Computed properties of Co2BrCl5 (Amm2)

Co2BrCl5 was modelled from TiCl3 (P63/mcm) by replacing Ti by Co, then replacing 16.7% of the Cl by Br in an ordered pattern.

How was it computed?
We optimised the atoms and lattice with plane-wave rev-vdW-DF2 in VASP, keeping the symmetry. We then ran the hybrid HSE06 (VASP) and LDA (GPAW) on the result.

Computing times, on virtual CPUs of a shared server
Method | k-points | One run
rev-vdW-DF2 (VASP) | 5×5×4 | not given
LDA (GPAW) | 5×5×4 | 3.9 min on 2 CPUs
HSE06 (VASP) | 3×3×3 | not given
One run is the wall time to compute the 8-atom cell from scratch, at fixed geometry with those k-points, plus any analysis of its bands, orbitals and charges, which differs between methods.

The properties listed below are for a state with no moment on Co. The formation energy's elemental references include the Br2 molecule. In rev-vdW-DF2, the valence edge lies off the points of symmetry and was only roughly located, which at times puts the hole mass 10% or more off.

What does the calculation predict?
Method | Band gap (eV) | Formation energy (eV/atom) | Volume per atom (Å³) | Harmonic-mean hole mass (m_e)
rev-vdW-DF2 | 0.77 | −0.748 | 21.88 | 5.50
HSE06 | 2.66 | n/a | n/a | n/a
LDA | 0.61 | n/a | n/a | 6.02

In rev-vdW-DF2 the gap is direct; the valence edge is mainly Co d; the conduction edge is mainly Co d and Cl p.

Where are the atoms?
data_Co2BrCl5
_symmetry_space_group_name_H-M 'Amm2'
_symmetry_Int_Tables_number 38
_cell_length_a 5.653
_cell_length_b 10.264
_cell_length_c 6.033
_cell_angle_alpha 90
_cell_angle_beta 90
_cell_angle_gamma 90
loop_
_atom_site_label
_atom_site_fract_x
_atom_site_fract_y
_atom_site_fract_z
Br1 0.5 0 0.6874
Cl1 0 0.352 0.3614
Cl2 0 0 0.2968
Cl3 0.5 0.1469 0.1432
Co1 0.248 0 0.0033